Relaxed structures: Ba2Ga6SiGe

In Ba2Ga6SiGe, a fraction x of the Ba atoms was replaced by Ca. Every composition used one cell of 10 atoms with 2 of these sites, and the atoms and the lattice relaxed.

Ba2Ga6SiGe (Amm2), relaxed in r2SCAN (VASP):
{"group": "Amm2", "cell": {"a": 6.604, "b": 6.615, "c": 10.194}, "sites": [["Ba", "2a", 0, 0, 0.9986], ["Ba", "2b", 0.5, 0, 0.5034], ["Ga", "2a", 0, 0, 0.3706], ["Ga", "2b", 0.5, 0, 0.8745], ["Ga", "8f", 0.2535, 0.246, 0.2484], ["Ge", "2a", 0, 0, 0.6232], ["Si", "2b", 0.5, 0, 0.1239]]}

Ba2Ga6SiGe (Amm2), relaxed in PBEsol (GPAW):
{"group": "Amm2", "cell": {"a": 6.574, "b": 6.588, "c": 10.151}, "sites": [["Ba", "2a", 0, 0, 0.9987], ["Ba", "2b", 0.5, 0, 0.5028], ["Ga", "2a", 0, 0, 0.3716], ["Ga", "2b", 0.5, 0, 0.8748], ["Ga", "8f", 0.2533, 0.2464, 0.2479], ["Ge", "2a", 0, 0, 0.624], ["Si", "2b", 0.5, 0, 0.124]]}

BaCaGa6SiGe (Amm2), relaxed in PBEsol (GPAW):
{"group": "Amm2", "cell": {"a": 6.474, "b": 6.485, "c": 10.076}, "sites": [["Ba", "2b", 0.5, 0, 0.5032], ["Ca", "2a", 0, 0, 0.9974], ["Ga", "2a", 0, 0, 0.3751], ["Ga", "2b", 0.5, 0, 0.8748], ["Ga", "8f", 0.2479, 0.2449, 0.2478], ["Ge", "2a", 0, 0, 0.6234], ["Si", "2b", 0.5, 0, 0.1224]]}

Ca2Ga6SiGe (Amm2), relaxed in PBEsol (GPAW):
{"group": "Amm2", "cell": {"a": 6.368, "b": 6.334, "c": 10.023}, "sites": [["Ca", "2a", 0, 0, 0.9997], ["Ca", "2b", 0.5, 0, 0.5034], ["Ga", "2a", 0, 0, 0.3748], ["Ga", "2b", 0.5, 0, 0.8781], ["Ga", "8f", 0.2546, 0.2462, 0.2477], ["Ge", "2a", 0, 0, 0.6208], ["Si", "2b", 0.5, 0, 0.1201]]}
